Relaxed structures: Na2HgGeS4

In Na2HgGeS4, a fraction x of the Na atoms was replaced by Cu. Every composition used one cell of 16 atoms with 4 of these sites, and the atoms and the lattice relaxed.

Na2HgGeS4 (Fmm2), relaxed in HSE06 (VASP):
{"group": "Fmm2", "cell": {"a": 7.922, "b": 7.923, "c": 12.881}, "sites": [["Ge", "4a", 0, 0, 0.5], ["Hg", "4a", 0, 0, 0], ["Na", "8b", 0.25, 0.25, 0.25], ["S", "8c", 0, 0.2213, 0.6056], ["S", "8d", 0.2214, 0, 0.3944]]}

Na2HgGeS4 (Fmm2), relaxed in PBEsol (Quantum ESPRESSO):
{"group": "Fmm2", "cell": {"a": 7.854, "b": 7.856, "c": 12.91}, "sites": [["Ge", "4a", 0, 0, 0.5002], ["Hg", "4a", 0, 0, 0.9997], ["Na", "8b", 0.25, 0.25, 0.25], ["S", "8c", 0, 0.2234, 0.6061], ["S", "8d", 0.2232, 0, 0.394]]}

Na2HgGeS4 (Fmm2), relaxed in r2SCAN (VASP):
{"group": "Fmm2", "cell": {"a": 7.923, "b": 7.925, "c": 12.814}, "sites": [["Ge", "4a", 0, 0, 0.5002], ["Hg", "4a", 0, 0, 0.9997], ["Na", "8b", 0.25, 0.25, 0.2501], ["S", "8c", 0, 0.2211, 0.6067], ["S", "8d", 0.221, 0, 0.3933]]}

Na3CuHg2Ge2S8 (C2), relaxed in PBEsol (Quantum ESPRESSO):
{"group": "C2", "cell": {"a": 7.905, "b": 11.914, "c": 7.906, "beta": 90.26}, "sites": [["Cu", "2b", 0, 0.0026, 0.5], ["Ge", "4c", 0.2406, 0.7507, 0.2613], ["Hg", "4c", 0.24, 0.2494, 0.258], ["Na", "2a", 0, 0.004, 0], ["Na", "2a", 0, 0.5003, 0], ["Na", "2b", 0, 0.4922, 0.5], ["S", "4c", 0.0182, 0.6395, 0.2556], ["S", "4c", 0.0335, 0.1324, 0.7176], ["S", "4c", 0.221, 0.8749, 0.4762], ["S", "4c", 0.2461, 0.3535, 0.9718]]}

Na3CuHg2Ge2S8 (C2), relaxed in r2SCAN (VASP):
{"group": "C2", "cell": {"a": 7.959, "b": 11.906, "c": 7.968, "beta": 90.27}, "sites": [["Cu", "2b", 0, 0.0023, 0.5], ["Ge", "4c", 0.2407, 0.7507, 0.26], ["Hg", "4c", 0.2401, 0.2494, 0.2576], ["Na", "2a", 0, 0.0033, 0], ["Na", "2a", 0, 0.4998, 0], ["Na", "2b", 0, 0.4941, 0.5], ["S", "4c", 0.0205, 0.6392, 0.2542], ["S", "4c", 0.0359, 0.1326, 0.7203], ["S", "4c", 0.2239, 0.874, 0.4735], ["S", "4c", 0.2465, 0.3544, 0.9697]]}

NaCuHgGeS4 (C2), relaxed in HSE06 (VASP):
{"group": "C2", "cell": {"a": 7.947, "b": 11.365, "c": 5.62, "beta": 134.99}, "sites": [["Cu", "2b", 0, 0.25, 0.5], ["Ge", "2a", 0, 0.5001, 0], ["Hg", "2a", 0, 0.9998, 0], ["Na", "2b", 0, 0.75, 0.5], ["S", "4c", 0.1975, 0.3814, 0.4443], ["S", "4c", 0.247, 0.6186, 0.0494]]}

NaCuHgGeS4 (C2), relaxed in PBEsol (Quantum ESPRESSO):
{"group": "C2", "cell": {"a": 7.962, "b": 11.05, "c": 5.631, "beta": 134.98}, "sites": [["Cu", "2b", 0, 0.25, 0.5], ["Ge", "2a", 0, 0.5002, 0], ["Hg", "2a", 0, 0.9997, 0], ["Na", "2b", 0, 0.7501, 0.5], ["S", "4c", 0.1959, 0.3781, 0.9429], ["S", "4c", 0.2469, 0.1219, 0.5509]]}

NaCuHgGeS4 (C2), relaxed in r2SCAN (VASP):
{"group": "C2", "cell": {"a": 8.012, "b": 11.09, "c": 5.665, "beta": 134.97}, "sites": [["Cu", "2b", 0, 0.7504, 0.5], ["Ge", "2a", 0, 0.5001, 0], ["Hg", "2a", 0, 0.9999, 0], ["Na", "2b", 0, 0.2494, 0.5], ["S", "4c", 0.1953, 0.6216, 0.9464], ["S", "4c", 0.2483, 0.3785, 0.444]]}

NaCu3Hg2Ge2S8 (C2), relaxed in PBEsol (Quantum ESPRESSO):
{"group": "C2", "cell": {"a": 7.814, "b": 10.726, "c": 7.846, "beta": 90.11}, "sites": [["Cu", "2a", 0, 0.5084, 0], ["Cu", "2a", 0, 0.9992, 0], ["Cu", "2b", 0, 0.9927, 0.5], ["Ge", "4c", 0.2455, 0.2497, 0.7623], ["Hg", "4c", 0.2446, 0.75, 0.7474], ["Na", "2b", 0, 0.4986, 0.5], ["S", "4c", 0.0205, 0.3748, 0.7798], ["S", "4c", 0.0264, 0.8852, 0.2482], ["S", "4c", 0.2235, 0.1289, 0.5306], ["S", "4c", 0.2495, 0.6119, 0.0176]]}

NaCu3Hg2Ge2S8 (C2), relaxed in r2SCAN (VASP):
{"group": "C2", "cell": {"a": 7.879, "b": 10.764, "c": 7.918, "beta": 90.08}, "sites": [["Cu", "2a", 0, 0.5079, 0], ["Cu", "2a", 0, 0.9985, 0], ["Cu", "2b", 0, 0.9939, 0.5], ["Ge", "4c", 0.2456, 0.2497, 0.761], ["Hg", "4c", 0.2454, 0.7502, 0.7486], ["Na", "2b", 0, 0.4979, 0.5], ["S", "4c", 0.0233, 0.3744, 0.7781], ["S", "4c", 0.0288, 0.8834, 0.2486], ["S", "4c", 0.2261, 0.1296, 0.5321], ["S", "4c", 0.2492, 0.6136, 0.0211]]}

Cu2HgGeS4 (Fmm2), relaxed in HSE06 (VASP):
{"group": "Fmm2", "cell": {"a": 7.806, "b": 7.816, "c": 10.597}, "sites": [["Cu", "8b", 0.25, 0.25, 0.2503], ["Ge", "4a", 0, 0, 0.4998], ["Hg", "4a", 0, 0, 0.0005], ["S", "8c", 0, 0.2239, 0.6314], ["S", "8d", 0.2244, 0, 0.3682]]}
